Relaxed structures: Ba2Rh5Ge4

One point defect at a time was put into Ba2Rh5Ge4: Ge vacancy; Ba vacancy; Ba interstitial. The perfect cell has 33 atoms. Its lattice was held, and the atoms relaxed.

Ba2Rh5Ge4 (Fmmm), relaxed in r2SCAN:
{"group": "Fmmm", "cell": {"a": 5.88, "b": 10.509, "c": 14.142}, "sites": [["Ba", "8i", 0, 0, 0.3687], ["Ge", "16m", 0, 0.1648, 0.1272], ["Rh", "4a", 0, 0, 0], ["Rh", "8e", 0.25, 0.25, 0], ["Rh", "8f", 0.25, 0.25, 0.25]]}

Ba2Rh5Ge4 (Fmmm), relaxed in PBEsol:
{"group": "Fmmm", "cell": {"a": 5.809, "b": 10.282, "c": 14.225}, "sites": [["Ba", "8i", 0, 0, 0.3709], ["Ge", "16m", 0, 0.1635, 0.1278], ["Rh", "4a", 0, 0, 0], ["Rh", "8e", 0.25, 0.25, 0], ["Rh", "8f", 0.25, 0.25, 0.25]]}

A neutral Ge vacancy in Ba2Rh5Ge4 (Fmmm), 33-atom cell, relaxed in r2SCAN:
32
Lattice="0 -5.2543 -7.0712 0 -5.2543 7.0712 -8.8207 -5.2543 0" pbc="T T T"
Rh -1.54 -7.865 -3.604
Rh -7.319 -7.906 -3.449
Rh -4.442 -7.906 -3.449
Ge -5.88 -12.209 -1.88
Ba -8.805 -10.54 -1.897
Ba -2.956 -10.54 -1.897
Ba -5.88 -5.222 -1.913
Ge -0.114 -8.763 -1.802
Ge -2.827 -3.509 -1.802
Ge -5.88 -8.822 -1.699
Ge -2.905 -7.018 -1.748
Ge -0.035 -1.764 -1.748
Rh -7.321 -13.199 -0.104
Rh -5.88 -10.623 -0.089
Rh -0.038 -10.493 0.009
Rh -7.368 -7.84 -0.025
Rh -4.393 -7.84 -0.025
Rh -2.902 -5.238 0.009
Rh -1.437 -7.848 0.11
Rh -1.503 -2.594 0.11
Ge -8.705 -14.009 1.795
Ge -5.88 -12.31 1.787
Ba -8.691 -10.421 1.827
Ba -3.07 -10.421 1.827
Ge -8.778 -6.971 1.812
Ge -2.983 -6.971 1.812
Ba -5.88 -5.345 1.816
Ge -3.056 -3.5 1.795
Rh -1.4 -7.865 3.467
Rh -7.441 -7.842 3.625
Rh -4.32 -7.842 3.625
Rh -4.44 -7.945 6.967

A neutral Ge vacancy in Ba2Rh5Ge4 (Fmmm), 33-atom cell, relaxed in PBEsol:
32
Lattice="0 -5.141 -7.1123 0 -5.141 7.1123 -8.7128 -5.141 0" pbc="T T T"
Rh -1.514 -7.7 -3.61
Rh -7.232 -7.727 -3.525
Rh -4.385 -7.727 -3.525
Ge -5.809 -11.933 -1.869
Ba -8.706 -10.319 -1.875
Ba -2.911 -10.319 -1.875
Ba -5.809 -5.112 -1.88
Ge -0.075 -8.578 -1.829
Ge -8.706 -6.888 -1.756
Ge -2.911 -6.888 -1.756
Ge -2.83 -3.437 -1.829
Ge -5.809 -8.598 -1.749
Rh -7.239 -12.9 -0.063
Rh -5.809 -10.343 -0.076
Rh -0.029 -10.273 -0.009
Rh -7.255 -7.705 0.035
Rh -4.362 -7.705 0.035
Rh -2.875 -5.132 -0.009
Rh -1.428 -7.688 0.09
Rh -1.476 -2.547 0.09
Ge -8.635 -13.744 1.809
Ge -5.809 -11.985 1.791
Ba -8.587 -10.194 1.823
Ba -3.03 -10.194 1.823
Ge -8.687 -6.794 1.834
Ge -2.93 -6.794 1.834
Ba -5.809 -5.223 1.801
Ge -2.982 -3.462 1.809
Rh -1.39 -7.7 3.502
Rh -7.299 -7.682 3.604
Rh -4.318 -7.682 3.604
Rh -4.378 -7.759 7.05

A neutral Ba vacancy in Ba2Rh5Ge4 (Fmmm), 33-atom cell, relaxed in r2SCAN:
{"group": "Fmm2", "cell": {"a": 10.509, "b": 17.641, "c": 14.142}, "sites": [["Ba", "4a", 0, 0, 0.0718], ["Ba", "8c", 0, 0.1651, 0.5323], ["Ba", "8c", 0, 0.1652, 0.7996], ["Ge", "8d", 0.162, 0, 0.5383], ["Ge", "8d", 0.1738, 0, 0.7932], ["Ge", "16e", 0.156, 0.1582, 0.2925], ["Ge", "16e", 0.1716, 0.1731, 0.0384], ["Rh", "4a", 0, 0, 0.668], ["Rh", "8b", 0.25, 0.25, 0.1785], ["Rh", "8b", 0.25, 0.25, 0.404], ["Rh", "8c", 0, 0.1706, 0.1609], ["Rh", "16e", 0.2439, 0.0851, 0.6631], ["Rh", "16e", 0.2483, 0.0832, 0.4187]]}

A neutral Ba vacancy in Ba2Rh5Ge4 (Fmmm), 33-atom cell, relaxed in PBEsol:
{"group": "Fmm2", "cell": {"a": 10.282, "b": 17.426, "c": 14.225}, "sites": [["Ba", "4a", 0, 0, 0.0677], ["Ba", "8c", 0, 0.1652, 0.797], ["Ba", "8c", 0, 0.1657, 0.5333], ["Ge", "8d", 0.1558, 0, 0.5382], ["Ge", "8d", 0.1796, 0, 0.7929], ["Ge", "16e", 0.1567, 0.1558, 0.293], ["Ge", "16e", 0.1697, 0.1746, 0.0383], ["Rh", "4a", 0, 0, 0.6715], ["Rh", "8b", 0.25, 0.25, 0.1792], ["Rh", "8b", 0.25, 0.25, 0.4035], ["Rh", "8c", 0, 0.1701, 0.1625], ["Rh", "16e", 0.2449, 0.0851, 0.6598], ["Rh", "16e", 0.2484, 0.0831, 0.4218]]}

A neutral Ba interstitial in Ba2Rh5Ge4 (Fmmm), 33-atom cell, relaxed in r2SCAN:
34
Lattice="0 -5.2543 -7.0712 0 -5.2543 7.0712 -8.8207 -5.2543 0" pbc="T T T"
Rh -8.744 -10.509 -6.981
Rh -1.434 -7.963 -3.704
Rh -4.37 -8.004 -3.267
Rh -7.258 -7.985 -3.194
Ba -0.184 -5.254 -3.074
Ge -5.792 -11.824 -1.71
Ba -2.815 -10.509 -1.73
Ge -5.792 -9.193 -1.71
Ge -2.687 -7.109 -1.706
Ba -5.667 -5.254 -1.733
Ge -2.687 -3.4 -1.706
Ge -0.183 -8.57 -1.581
Ge -0.183 -1.939 -1.581
Rh -7.173 -13.117 -0.184
Rh -7.173 -7.901 -0.184
Rh -4.381 -7.903 -0.111
Ba -8.777 -10.509 0.01
Rh -2.994 -5.254 0.033
Rh -1.481 -7.856 0.371
Rh -1.481 -2.653 0.371
Rh -5.76 -10.509 0.501
Ge -8.472 -13.768 1.745
Ge -8.472 -7.249 1.745
Ba -3.01 -10.509 1.895
Ge -3.148 -6.989 1.86
Ba -5.86 -5.254 1.879
Ge -3.148 -3.52 1.86
Ge -5.854 -12.436 1.952
Ge -5.854 -8.582 1.952
Ba -8.526 -10.509 3.093
Rh -1.434 -7.8 3.367
Rh -4.37 -7.759 3.804
Rh -7.258 -7.778 3.877
Rh -4.381 -7.86 6.96

A neutral Ba interstitial in Ba2Rh5Ge4 (Fmmm), 33-atom cell, relaxed in PBEsol:
34
Lattice="0 -5.141 -7.1123 0 -5.141 7.1123 -8.7128 -5.141 0" pbc="T T T"
Rh -8.638 -10.282 -7.008
Rh -1.418 -7.786 -3.723
Rh -4.311 -7.813 -3.299
Rh -7.169 -7.788 -3.224
Ba -0.14 -5.141 -3.034
Ge -5.717 -11.596 -1.73
Ba -2.797 -10.282 -1.695
Ge -5.717 -8.968 -1.73
Ge -2.654 -6.93 -1.725
Ba -5.627 -5.141 -1.709
Ge -2.654 -3.352 -1.725
Ge -0.188 -8.406 -1.604
Ge -0.188 -1.876 -1.604
Rh -7.099 -12.843 -0.168
Rh -7.099 -7.721 -0.168
Rh -4.324 -7.724 -0.096
Ba -8.674 -10.282 0.023
Rh -2.961 -5.141 0.03
Rh -5.677 -10.282 0.436
Rh -1.465 -7.692 0.36
Rh -1.465 -2.59 0.36
Ge -8.381 -13.496 1.773
Ge -8.381 -7.068 1.773
Ba -2.944 -10.282 1.895
Ge -3.104 -6.809 1.882
Ba -5.792 -5.141 1.873
Ge -3.104 -3.473 1.882
Ge -5.771 -12.151 1.956
Ge -5.771 -8.413 1.956
Ba -8.429 -10.282 3.079
Rh -1.418 -7.637 3.389
Rh -4.311 -7.609 3.813
Rh -7.169 -7.634 3.888
Rh -4.324 -7.699 7.016
